Relaxed structures: SnSiGe2

A uniaxial stress strained SnSiGe2 along [1-100]. Positive strain is tensile. Indices refer to the conventional cell of the ordered crystal (P3m1). On the cubic axes of the simpler crystal in which Si and Sn aren't told apart, [1-100] is of the type <211>. The atoms and the rest of the lattice relaxed, so that the only stress is the imposed one.

SnSiGe2 (P3m1), relaxed in r2SCAN (our DFT code):
{"group": "P3m1", "cell": {"a": 4.131, "c": 20.25}, "sites": [["Ge", "1a", 0, 0, 0.3728], ["Ge", "1a", 0, 0, 0.8859], ["Ge", "1b", "1/3", "2/3", 0.0395], ["Ge", "1b", "1/3", "2/3", 0.5274], ["Ge", "1c", "2/3", "1/3", 0.219], ["Ge", "1c", "2/3", "1/3", 0.7073], ["Si", "1a", 0, 0, 0.0039], ["Si", "1a", 0, 0, 0.4918], ["Si", "1c", "2/3", "1/3", 0.3369], ["Sn", "1b", "1/3", "2/3", 0.1703], ["Sn", "1b", "1/3", "2/3", 0.6584], ["Sn", "1c", "2/3", "1/3", 0.8369]]}

SnSiGe2 (P3m1), relaxed in SG4 (VASP):
{"group": "P3m1", "cell": {"a": 4.11, "c": 20.156}, "sites": [["Ge", "1a", 0, 0, 0.3726], ["Ge", "1a", 0, 0, 0.8864], ["Ge", "1b", "1/3", "2/3", 0.0394], ["Ge", "1b", "1/3", "2/3", 0.5267], ["Ge", "1c", "2/3", "1/3", 0.2194], ["Ge", "1c", "2/3", "1/3", 0.7072], ["Si", "1a", 0, 0, 0.0045], ["Si", "1a", 0, 0, 0.4916], ["Si", "1c", "2/3", "1/3", 0.3374], ["Sn", "1b", "1/3", "2/3", 0.1702], ["Sn", "1b", "1/3", "2/3", 0.6577], ["Sn", "1c", "2/3", "1/3", 0.8368]]}

SnSiGe2 (P3m1), relaxed in HSE06 (our DFT code):
{"group": "P3m1", "cell": {"a": 4.122, "c": 20.317}, "sites": [["Ge", "1a", 0, 0, 0.3732], ["Ge", "1a", 0, 0, 0.885], ["Ge", "1b", "1/3", "2/3", 0.0396], ["Ge", "1b", "1/3", "2/3", 0.5288], ["Ge", "1c", "2/3", "1/3", 0.2184], ["Ge", "1c", "2/3", "1/3", 0.7074], ["Si", "1a", 0, 0, 0.0028], ["Si", "1a", 0, 0, 0.4921], ["Si", "1c", "2/3", "1/3", 0.3362], ["Sn", "1b", "1/3", "2/3", 0.1702], ["Sn", "1b", "1/3", "2/3", 0.6594], ["Sn", "1c", "2/3", "1/3", 0.8369]]}

SnSiGe2 (P3m1), relaxed in LDA (CP2K):
{"group": "P3m1", "cell": {"a": 4.069, "c": 19.912}, "sites": [["Ge", "1a", 0, 0, 0.3729], ["Ge", "1a", 0, 0, 0.885], ["Ge", "1b", "1/3", "2/3", 0.0396], ["Ge", "1b", "1/3", "2/3", 0.5282], ["Ge", "1c", "2/3", "1/3", 0.2182], ["Ge", "1c", "2/3", "1/3", 0.7071], ["Si", "1a", 0, 0, 0.0037], ["Si", "1a", 0, 0, 0.4923], ["Si", "1c", "2/3", "1/3", 0.3369], ["Sn", "1b", "1/3", "2/3", 0.1703], ["Sn", "1b", "1/3", "2/3", 0.659], ["Sn", "1c", "2/3", "1/3", 0.8368]]}

SnSiGe2 (P3m1), +1.5% uniaxial strain along [1-100], relaxed in r2SCAN (our DFT code):
{"group": "Cm", "cell": {"a": 7.263, "b": 4.113, "c": 20.204, "beta": 90.3}, "sites": [["Ge", "2a", 0.0001, 0, 0.6273], ["Ge", "2a", 0.0012, 0, 0.1145], ["Ge", "2a", 0.1668, 0.5, 0.4726], ["Ge", "2a", 0.1668, 0.5, 0.9606], ["Ge", "2a", 0.3343, 0, 0.7813], ["Ge", "2a", 0.3344, 0, 0.293], ["Si", "2a", 0.3328, 0, 0.663], ["Si", "2a", 0.4994, 0.5, 0.5081], ["Si", "2a", 0.4995, 0.5, 0.9962], ["Sn", "2a", 0.1659, 0.5, 0.8294], ["Sn", "2a", 0.166, 0.5, 0.3412], ["Sn", "2a", 0.3328, 0, 0.1629]]}

SnSiGe2 (P3m1), +1.5% uniaxial strain along [1-100], relaxed in PBEsol (our DFT code):
{"group": "Cm", "cell": {"a": 7.249, "b": 4.106, "c": 20.165, "beta": 90.29}, "sites": [["Ge", "2a", 0.0001, 0, 0.6274], ["Ge", "2a", 0.0008, 0, 0.1143], ["Ge", "2a", 0.1671, 0.5, 0.4729], ["Ge", "2a", 0.1673, 0.5, 0.9606], ["Ge", "2a", 0.3341, 0, 0.293], ["Ge", "2a", 0.3342, 0, 0.7812], ["Si", "2a", 0.3326, 0, 0.6627], ["Si", "2a", 0.4996, 0.5, 0.508], ["Si", "2a", 0.4998, 0.5, 0.9958], ["Sn", "2a", 0.1658, 0.5, 0.3416], ["Sn", "2a", 0.166, 0.5, 0.8295], ["Sn", "2a", 0.3325, 0, 0.163]]}

SnSiGe2 (P3m1), +3% uniaxial strain along [1-100], relaxed in r2SCAN (our DFT code):
{"group": "Cm", "cell": {"a": 7.37, "b": 4.099, "c": 20.151, "beta": 90.53}, "sites": [["Ge", "2a", 0.0003, 0, 0.6275], ["Ge", "2a", 0.0017, 0, 0.1149], ["Ge", "2a", 0.1672, 0.5, 0.4726], ["Ge", "2a", 0.1675, 0.5, 0.9608], ["Ge", "2a", 0.335, 0, 0.7816], ["Ge", "2a", 0.3352, 0, 0.2932], ["Si", "2a", 0.3324, 0, 0.6629], ["Si", "2a", 0.4993, 0.5, 0.5079], ["Si", "2a", 0.4996, 0.5, 0.9961], ["Sn", "2a", 0.165, 0.5, 0.8291], ["Sn", "2a", 0.1651, 0.5, 0.3407], ["Sn", "2a", 0.3316, 0, 0.1625]]}

SnSiGe2 (P3m1), +3% uniaxial strain along [1-100], relaxed in PBEsol (our DFT code):
{"group": "Cm", "cell": {"a": 7.356, "b": 4.093, "c": 20.104, "beta": 90.59}, "sites": [["Ge", "2a", 0.0001, 0, 0.6275], ["Ge", "2a", 0.0014, 0, 0.1148], ["Ge", "2a", 0.1671, 0.5, 0.473], ["Ge", "2a", 0.1681, 0.5, 0.961], ["Ge", "2a", 0.3351, 0, 0.7815], ["Ge", "2a", 0.3352, 0, 0.2933], ["Si", "2a", 0.332, 0, 0.6625], ["Si", "2a", 0.499, 0.5, 0.5077], ["Si", "2a", 0.5, 0.5, 0.9958], ["Sn", "2a", 0.1653, 0.5, 0.8292], ["Sn", "2a", 0.1653, 0.5, 0.3412], ["Sn", "2a", 0.3316, 0, 0.1627]]}

SnSiGe2 (P3m1), +3% uniaxial strain along [1-100], relaxed in HSE06 (our DFT code):
{"group": "Cm", "cell": {"a": 7.353, "b": 4.095, "c": 20.224, "beta": 90.44}, "sites": [["Ge", "2a", 0.0006, 0, 0.6274], ["Ge", "2a", 0.0019, 0, 0.115], ["Ge", "2a", 0.1675, 0.5, 0.9603], ["Ge", "2a", 0.1676, 0.5, 0.472], ["Ge", "2a", 0.3348, 0, 0.7816], ["Ge", "2a", 0.3357, 0, 0.293], ["Si", "2a", 0.3323, 0, 0.6632], ["Si", "2a", 0.4992, 0.5, 0.9965], ["Si", "2a", 0.4994, 0.5, 0.508], ["Sn", "2a", 0.1647, 0.5, 0.8291], ["Sn", "2a", 0.1652, 0.5, 0.3408], ["Sn", "2a", 0.3312, 0, 0.1629]]}

SnSiGe2 (P3m1), +4.5% uniaxial strain along [1-100], relaxed in r2SCAN (our DFT code):
{"group": "Cm", "cell": {"a": 7.478, "b": 4.089, "c": 20.103, "beta": 90.72}, "sites": [["Ge", "2a", 0.0004, 0, 0.6276], ["Ge", "2a", 0.0022, 0, 0.1152], ["Ge", "2a", 0.1675, 0.5, 0.4727], ["Ge", "2a", 0.168, 0.5, 0.961], ["Ge", "2a", 0.3356, 0, 0.782], ["Ge", "2a", 0.3358, 0, 0.2934], ["Si", "2a", 0.3321, 0, 0.6629], ["Si", "2a", 0.4993, 0.5, 0.5076], ["Si", "2a", 0.4998, 0.5, 0.9961], ["Sn", "2a", 0.1643, 0.5, 0.8289], ["Sn", "2a", 0.1643, 0.5, 0.3404], ["Sn", "2a", 0.3306, 0, 0.1623]]}

SnSiGe2 (P3m1), +4.5% uniaxial strain along [1-100], relaxed in PBEsol (our DFT code):
{"group": "Cm", "cell": {"a": 7.463, "b": 4.074, "c": 20.062, "beta": 90.8}, "sites": [["Ge", "2a", 0.0006, 0, 0.6277], ["Ge", "2a", 0.002, 0, 0.115], ["Ge", "2a", 0.1679, 0.5, 0.4732], ["Ge", "2a", 0.1684, 0.5, 0.9613], ["Ge", "2a", 0.3362, 0, 0.7816], ["Ge", "2a", 0.3366, 0, 0.2934], ["Si", "2a", 0.3316, 0, 0.6623], ["Si", "2a", 0.4991, 0.5, 0.5075], ["Si", "2a", 0.4994, 0.5, 0.9956], ["Sn", "2a", 0.1639, 0.5, 0.8291], ["Sn", "2a", 0.1645, 0.5, 0.341], ["Sn", "2a", 0.3298, 0, 0.1624]]}

SnSiGe2 (P3m1), +4.5% uniaxial strain along [1-100], relaxed in SG4 (VASP):
{"group": "Cm", "cell": {"a": 7.439, "b": 4.057, "c": 20.006, "beta": 90.82}, "sites": [["Ge", "2a", 0.0008, 0, 0.6278], ["Ge", "2a", 0.0018, 0, 0.1146], ["Ge", "2a", 0.1684, 0.5, 0.4738], ["Ge", "2a", 0.1686, 0.5, 0.9613], ["Ge", "2a", 0.3363, 0, 0.7812], ["Ge", "2a", 0.337, 0, 0.2935], ["Si", "2a", 0.3314, 0, 0.6619], ["Si", "2a", 0.4992, 0.5, 0.9953], ["Si", "2a", 0.4993, 0.5, 0.5076], ["Sn", "2a", 0.1637, 0.5, 0.8291], ["Sn", "2a", 0.1645, 0.5, 0.3414], ["Sn", "2a", 0.3292, 0, 0.1625]]}

SnSiGe2 (P3m1), +4.5% uniaxial strain along [1-100], relaxed in HSE06 (our DFT code):
{"group": "Cm", "cell": {"a": 7.46, "b": 4.083, "c": 20.183, "beta": 90.63}, "sites": [["Ge", "2a", 0.0008, 0, 0.6276], ["Ge", "2a", 0.0025, 0, 0.1151], ["Ge", "2a", 0.1678, 0.5, 0.4719], ["Ge", "2a", 0.1679, 0.5, 0.9606], ["Ge", "2a", 0.3357, 0, 0.7821], ["Ge", "2a", 0.3362, 0, 0.293], ["Si", "2a", 0.3321, 0, 0.6634], ["Si", "2a", 0.4991, 0.5, 0.9963], ["Si", "2a", 0.4992, 0.5, 0.5081], ["Sn", "2a", 0.1642, 0.5, 0.8291], ["Sn", "2a", 0.1643, 0.5, 0.3403], ["Sn", "2a", 0.3302, 0, 0.1625]]}

SnSiGe2 (P3m1), +4.5% uniaxial strain along [1-100], relaxed in LDA (CP2K):
{"group": "Cm", "cell": {"a": 7.366, "b": 4.027, "c": 19.767, "beta": 90.72}, "sites": [["Ge", "2a", 0.0005, 0, 0.6275], ["Ge", "2a", 0.0019, 0, 0.1159], ["Ge", "2a", 0.1681, 0.5, 0.4721], ["Ge", "2a", 0.1682, 0.5, 0.961], ["Ge", "2a", 0.3354, 0, 0.7826], ["Ge", "2a", 0.3358, 0, 0.2935], ["Si", "2a", 0.3318, 0, 0.6628], ["Si", "2a", 0.4995, 0.5, 0.5071], ["Si", "2a", 0.4996, 0.5, 0.996], ["Sn", "2a", 0.1642, 0.5, 0.8291], ["Sn", "2a", 0.1645, 0.5, 0.34], ["Sn", "2a", 0.3305, 0, 0.1624]]}

SnSiGe2 (P3m1), +4.5% uniaxial strain along [1-100], other dimensions held, relaxed in r2SCAN (our DFT code):
{"group": "Cm", "cell": {"a": 7.477, "b": 4.131, "c": 20.249, "beta": 90.0}, "sites": [["Ge", "2a", 0.0004, 0, 0.6275], ["Ge", "2a", 0.0016, 0, 0.1152], ["Ge", "2a", 0.168, 0.5, 0.9609], ["Ge", "2a", 0.1683, 0.5, 0.4726], ["Ge", "2a", 0.335, 0, 0.7819], ["Ge", "2a", 0.3359, 0, 0.2933], ["Si", "2a", 0.0002, 0, 0.5078], ["Si", "2a", 0.3323, 0, 0.663], ["Si", "2a", 0.4998, 0.5, 0.9963], ["Sn", "2a", 0.1638, 0.5, 0.8288], ["Sn", "2a", 0.1645, 0.5, 0.3403], ["Sn", "2a", 0.3302, 0, 0.1623]]}

SnSiGe2 (P3m1), +4.5% uniaxial strain along [1-100], other dimensions held, relaxed in PBEsol (our DFT code):
{"group": "Cm", "cell": {"a": 7.463, "b": 4.123, "c": 20.211, "beta": 90.0}, "sites": [["Ge", "2a", 0.0004, 0, 0.6275], ["Ge", "2a", 0.0015, 0, 0.1151], ["Ge", "2a", 0.1684, 0.5, 0.9612], ["Ge", "2a", 0.1685, 0.5, 0.473], ["Ge", "2a", 0.3356, 0, 0.7816], ["Ge", "2a", 0.3366, 0, 0.2934], ["Si", "2a", 0.3317, 0, 0.6625], ["Si", "2a", 0.4997, 0.5, 0.9959], ["Si", "2a", 0.4999, 0.5, 0.5076], ["Sn", "2a", 0.1636, 0.5, 0.8291], ["Sn", "2a", 0.1647, 0.5, 0.3407], ["Sn", "2a", 0.3295, 0, 0.1624]]}

SnSiGe2 (P3m1), +4.5% uniaxial strain along [1-100], other dimensions held, relaxed in HSE06 (our DFT code):
{"group": "Cm", "cell": {"a": 7.46, "b": 4.122, "c": 20.316, "beta": 90.0}, "sites": [["Ge", "2a", 0.0011, 0, 0.6274], ["Ge", "2a", 0.002, 0, 0.115], ["Ge", "2a", 0.1674, 0.5, 0.4713], ["Ge", "2a", 0.1678, 0.5, 0.9608], ["Ge", "2a", 0.3356, 0, 0.7824], ["Ge", "2a", 0.3359, 0, 0.2927], ["Si", "2a", 0.3329, 0, 0.664], ["Si", "2a", 0.4993, 0.5, 0.9964], ["Si", "2a", 0.4993, 0.5, 0.5081], ["Sn", "2a", 0.1642, 0.5, 0.34], ["Sn", "2a", 0.1643, 0.5, 0.8295], ["Sn", "2a", 0.33, 0, 0.1624]]}
